Li3AgCu2P2S8 (C2)

Li3AgCu2P2S8 was built from Ag2CuPS4 (I-4) by rearranging the Cu and Ag atoms into a pattern of space group Aem2, then replacing 75% of the Ag by Li in an ordered pattern.

How was it computed?
HSE06: hybrid DFT (VASP), gave the structure
r2SCAN: meta-GGA DFT (VASP), relaxed for itself
PET-OMat-S+D3(BJ): machine-learned potential, relaxed for itself

Computing times, on virtual CPUs of a shared Intel Xeon server
Method | k-points | One run
HSE06 (VASP) | 3×3×2 | 7.5 min on 16 CPUs
r2SCAN (VASP) | 4×4×3 | 5.9 min on 6 CPUs
SCAN (VASP) | 4×4×3 | 6.9 min on 4 CPUs
SCAN+rVV10 (VASP) | 4×4×3 | 13 min on 4 CPUs
sX-LDA (VASP) | 2×2×2 | 3.6 min on 8 CPUs
PET-OMat-S+D3(BJ) | n/a | under 1 s on 1 CPU
One run is the wall time to compute the 16-atom cell from scratch, at fixed geometry with those k-points, plus any analysis of its bands, orbitals and charges, which differs between methods. Semilocal runs correct the energies, forces and stresses of HSE06 (VASP) for a coarse k-mesh, and a single run's time leaves them out.

The formation energy's elemental references include orthorhombic P and the S8 molecule. The HSE06 k-mesh is coarse, which can put its gap about 0.05 eV off.

Where are the atoms?
data_Li3AgCu2P2S8
_symmetry_space_group_name_H-M 'C2'
_symmetry_Int_Tables_number 5
_cell_length_a 7.773
_cell_length_b 10.038
_cell_length_c 7.887
_cell_angle_alpha 90
_cell_angle_beta 90.21
_cell_angle_gamma 90
loop_
_atom_site_label
_atom_site_fract_x
_atom_site_fract_y
_atom_site_fract_z
P1 0.2535 0.2505 0.2416
S1 0.2503 0.1257 0.034
S2 0.2616 0.1436 0.4607
S3 0.4706 0.3651 0.2317
S4 0.0387 0.369 0.2407
Cu1 0 0.4996 0
Ag1 0 0.999 0.5
Cu2 0 0.0047 0
Li1 0 0.4936 0.5
Li2 0.2552 0.7476 0.2447

What does the calculation predict?
Property | Method and value
Band gap (eV) | HSE06 gives 3.11, r2SCAN gives 2.08
Formation energy (eV/atom) | HSE06 gives −0.694, r2SCAN gives −0.726, PET-OMat-S+D3(BJ) gives −0.684
Volume per atom (Å³) | HSE06 gives 19.23, r2SCAN gives 18.97, PET-OMat-S+D3(BJ) gives 18.32
Bulk modulus (GPa) | PET-OMat-S+D3(BJ) gives 56

In HSE06 the gap is nearly direct in this ordered cell; the valence edge is mainly S p and Cu d; the conduction edge is mainly S p and P s.

What is known of its stability?
At 0 K, PET-OMat-S+D3(BJ) finds no imaginary vibration in a supercell of 64 atoms.